Relaxed structures: Ti4Nb3Pd

One point defect at a time was put into Ti4Nb3Pd: Pd-on-Nb antisite (site 1 of 2); Nb vacancy (site 2 of 2); Pd vacancy. The perfect cell has 32 atoms. Its lattice was held, and the atoms relaxed.

Ti4Nb3Pd (Pmmm), relaxed in r2SCAN:
{"group": "Pmmm", "cell": {"a": 3.231, "b": 4.565, "c": 9.111}, "sites": [["Nb", "1f", 0.5, 0.5, 0], ["Nb", "2s", 0.5, 0, 0.2487], ["Pd", "1h", 0.5, 0.5, 0.5], ["Ti", "1a", 0, 0, 0], ["Ti", "1c", 0, 0, 0.5], ["Ti", "2r", 0, 0.5, 0.259]]}

Ti4Nb3Pd (Pmmm), relaxed in PBEsol:
{"group": "Pmmm", "cell": {"a": 3.189, "b": 4.539, "c": 9.013}, "sites": [["Nb", "1f", 0.5, 0.5, 0], ["Nb", "2s", 0.5, 0, 0.25], ["Pd", "1h", 0.5, 0.5, 0.5], ["Ti", "1a", 0, 0, 0], ["Ti", "1c", 0, 0, 0.5], ["Ti", "2r", 0, 0.5, 0.2584]]}

A neutral Pd-on-Nb antisite (site 1 of 2) in Ti4Nb3Pd (Pmmm), 32-atom cell, relaxed in r2SCAN:
{"group": "Fmmm", "cell": {"a": 9.13, "b": 12.923, "c": 18.223}, "sites": [["Nb", "4b", 0, 0, 0.5], ["Nb", "8h", 0, 0.2443, 0.5], ["Nb", "16j", 0.25, 0.25, 0.1233], ["Nb", "16n", 0.2444, 0, 0.3738], ["Pd", "4a", 0, 0, 0], ["Pd", "8c", 0, 0.25, 0.25], ["Pd", "8i", 0, 0, 0.248], ["Ti", "16k", 0.25, 0.1247, 0.25], ["Ti", "16m", 0, 0.1237, 0.126], ["Ti", "16m", 0, 0.1252, 0.3703], ["Ti", "16o", 0.2465, 0.1245, 0]]}

A neutral Pd-on-Nb antisite (site 1 of 2) in Ti4Nb3Pd (Pmmm), 32-atom cell, relaxed in PBEsol:
{"group": "Fmmm", "cell": {"a": 9.078, "b": 12.755, "c": 18.025}, "sites": [["Nb", "4b", 0, 0, 0.5], ["Nb", "8h", 0, 0.2455, 0.5], ["Nb", "16j", 0.25, 0.25, 0.124], ["Nb", "16n", 0.2461, 0, 0.3735], ["Pd", "4a", 0, 0, 0], ["Pd", "8c", 0, 0.25, 0.25], ["Pd", "8i", 0, 0, 0.2484], ["Ti", "16k", 0.25, 0.1246, 0.25], ["Ti", "16m", 0, 0.1239, 0.1263], ["Ti", "16m", 0, 0.1251, 0.3709], ["Ti", "16o", 0.2478, 0.1248, 0]]}

A neutral Nb vacancy (site 2 of 2) in Ti4Nb3Pd (Pmmm), 32-atom cell, relaxed in r2SCAN:
{"group": "Fmm2", "cell": {"a": 9.13, "b": 12.923, "c": 18.223}, "sites": [["Nb", "4a", 0, 0, 0.006], ["Nb", "4a", 0, 0, 0.4986], ["Nb", "4a", 0, 0, 0.7543], ["Nb", "8b", 0.25, 0.25, 0.1266], ["Nb", "8c", 0, 0.24, 0], ["Nb", "8c", 0, 0.2463, 0.7532], ["Nb", "8d", 0.226, 0, 0.6176], ["Pd", "8b", 0.25, 0.25, 0.373], ["Pd", "8d", 0.2494, 0, 0.3752], ["Ti", "8c", 0, 0.113, 0.1359], ["Ti", "8c", 0, 0.1204, 0.3695], ["Ti", "8c", 0, 0.1256, 0.8759], ["Ti", "8c", 0, 0.1384, 0.6323], ["Ti", "16e", 0.2431, 0.1194, 0.251], ["Ti", "16e", 0.2461, 0.1281, 0.4922]]}

A neutral Nb vacancy (site 2 of 2) in Ti4Nb3Pd (Pmmm), 32-atom cell, relaxed in PBEsol:
{"group": "Fmm2", "cell": {"a": 9.078, "b": 12.755, "c": 18.025}, "sites": [["Nb", "4a", 0, 0, 0.0053], ["Nb", "4a", 0, 0, 0.4973], ["Nb", "4a", 0, 0, 0.7536], ["Nb", "8b", 0.25, 0.25, 0.1263], ["Nb", "8c", 0, 0.2444, 0.7534], ["Nb", "8c", 0, 0.2459, 0.0001], ["Nb", "8d", 0.2341, 0, 0.6186], ["Pd", "8b", 0.25, 0.25, 0.3734], ["Pd", "8d", 0.2482, 0, 0.8755], ["Ti", "8c", 0, 0.1166, 0.1342], ["Ti", "8c", 0, 0.1197, 0.3695], ["Ti", "8c", 0, 0.1264, 0.8763], ["Ti", "8c", 0, 0.1337, 0.6296], ["Ti", "16e", 0.2427, 0.1204, 0.2514], ["Ti", "16e", 0.248, 0.1274, 0.4937]]}

A neutral Pd vacancy in Ti4Nb3Pd (Pmmm), 32-atom cell, relaxed in r2SCAN:
{"group": "Fmmm", "cell": {"a": 9.13, "b": 12.923, "c": 18.223}, "sites": [["Nb", "8c", 0, 0.25, 0.25], ["Nb", "8i", 0, 0, 0.2545], ["Nb", "16j", 0.25, 0.25, 0.1211], ["Nb", "16n", 0.2475, 0, 0.1306], ["Pd", "4a", 0, 0, 0], ["Pd", "8h", 0, 0.2442, 0], ["Ti", "16k", 0.25, 0.1318, 0.25], ["Ti", "16m", 0, 0.1235, 0.385], ["Ti", "16m", 0, 0.1264, 0.1218], ["Ti", "16o", 0.2426, 0.1168, 0.5]]}

A neutral Pd vacancy in Ti4Nb3Pd (Pmmm), 32-atom cell, relaxed in PBEsol:
{"group": "Fmmm", "cell": {"a": 9.078, "b": 12.755, "c": 18.025}, "sites": [["Nb", "8c", 0, 0.25, 0.25], ["Nb", "8i", 0, 0, 0.2536], ["Nb", "16j", 0.25, 0.25, 0.1218], ["Nb", "16n", 0.2455, 0, 0.1287], ["Pd", "4a", 0, 0, 0], ["Pd", "8h", 0, 0.2433, 0], ["Ti", "16k", 0.25, 0.1288, 0.25], ["Ti", "16m", 0, 0.1228, 0.3845], ["Ti", "16m", 0, 0.1265, 0.1219], ["Ti", "16o", 0.2423, 0.1186, 0.5]]}
